Computed properties of Cu2AgInP2O8 (C2/m)

This crystal was modelled from Ag3InP2O8 (C2/m) by replacing 66.7% of the Ag by Cu in an ordered pattern.

Method
Structure relaxed by HSE06 in the program VASP. Relaxed separately: r2SCAN (VASP), the machine-learned potential MACE-MPA-0 and PBEsol (VASP).

Computing times, on virtual CPUs of a shared Intel Xeon server
Method | k-points | One run
HSE06 (VASP) | 3×3×2 | 6.1 min on 12 CPUs
PBEsol (VASP) | 6×6×4 | 2.7 min on 2 CPUs
r2SCAN (VASP) | 6×6×4 | 4 min on 6 CPUs
MACE-MPA-0 | n/a | under 1 s on 1 CPU
One run is the wall time to compute the 14-atom cell from scratch, at fixed geometry with those k-points, plus any analysis of its bands, orbitals and charges, which differs between methods. Semilocal runs correct the energies, forces and stresses of HSE06 (VASP) for a coarse k-mesh, and a single run's time leaves them out.

A machine-learned potential finds that this structure, once disturbed, distorts and gains at least 48 meV per atom. The formation energy's elemental references include orthorhombic P. The HSE06 k-mesh is coarse, which can put its gap about 0.1 eV off.

Structure
The crystal is monoclinic, C2/m (No. 12), with a = 8.699 Å, b = 5.497 Å, c = 7.263 Å, β = 90.7°. Its sites are O 4i (0.235, 0, 0.439), 4i (0.263, 0, 0.095), 8j (0.458, 0.222, 0.291); P 4i (0.347, 0, 0.283); Ag 2a (0, 0, 0); Cu 4i (0.618, 0, 0.124); In 2c (0, 0, 1/2). In has 6 O at 2.10 to 2.18 Å; Cu has 3 O at 1.91 to 2.22 Å; Ag has 6 O at 2.38 to 2.63 Å.

Properties
Property | Method and value
Band gap (eV) | HSE06 gives 2.79, r2SCAN gives 1.42, PBEsol gives 1.02
Formation energy (eV/atom) | HSE06 gives −1.635, r2SCAN gives −1.678, MACE-MPA-0 gives −1.603, PBEsol gives −1.513
Volume per atom (Å³) | HSE06 gives 12.40, r2SCAN gives 12.25, MACE-MPA-0 gives 13.01, PBEsol gives 12.21
Harmonic-mean electron mass (m_e) | r2SCAN gives 0.558, PBEsol gives 0.565

Stability
At 0 K, MACE-MPA-0 finds it unstable, with imaginary vibration at the zone centre (down to 127i cm⁻¹).